Crystal record: LiPr2Se3H (Immm)

LiPr2Se3H was derived from LiLa2O3H (Immm) by replacing La by Pr, then replacing O by Se.

PBEsol: plane-wave DFT (VASP), gave the structure
MACE-MPA-0: machine-learned potential, relaxed for itself
v2-sregTM: meta-GGA DFT (VASP), at the PBEsol geometry

Computing times, on virtual CPUs of a shared AMD EPYC server
Method | k-points | One run
PBEsol (VASP) | 9×9×9 | not given
v2-sregTM (VASP) | 9×9×9 | not given
r2SCAN (our DFT code) | 9×9×9 | 72 s on 4 CPUs
HSE06 (our DFT code) | 7×7×7 | 7.7 min on 12 CPUs
HSE06 (VASP) | 5×5×5 | not given
MACE-MPA-0 | n/a | under 1 s on 1 CPU
One run is the wall time to compute the 7-atom cell from scratch, at fixed geometry with those k-points, plus any analysis of its bands, orbitals and charges, which differs between methods.

A machine-learned potential finds that this structure, once disturbed, distorts and gains at least 72 meV per atom. PBEsol: Without U the 4f levels lie too near the Fermi level. v2-sregTM: Without U the 4f levels lie too near the Fermi level. v2-sregTM is a simplified and regularised form of Tao and Mo's meta-GGA. The spins were started parallel, and another order may lie lower.

The crystal is orthorhombic (Immm). Its primitive cell in fractional coordinates:
a, b, c = 3.998, 4.514, 8.338 Å; α, β, γ = 105.71°, 103.87°, 90°
H 0.5 0 0
Li 0 0 0
Se 0 0.5 0
Se 0.8242 0.8242 0.6483
Se 0.1758 0.1758 0.3517
Pr 0.6338 0.6338 0.2677
Pr 0.3662 0.3662 0.7323

Formation energy (eV/atom): PBEsol gives −1.411, MACE-MPA-0 gives −1.432
Spin moment per atom (μB): PBEsol gives 0.57, v2-sregTM gives 0.57
Volume per atom (Å³): PBEsol gives 20.04, MACE-MPA-0 gives 21.65
Bulk modulus (GPa): MACE-MPA-0 gives 63

It has no band gap in PBEsol, and the states at the Fermi level are mainly Pr f. LDA+U in our DFT code has no result, as it didn't converge within the allowed steps.

At 0 K, MACE-MPA-0 finds it unstable, with imaginary vibration at the zone centre (down to 336i cm⁻¹).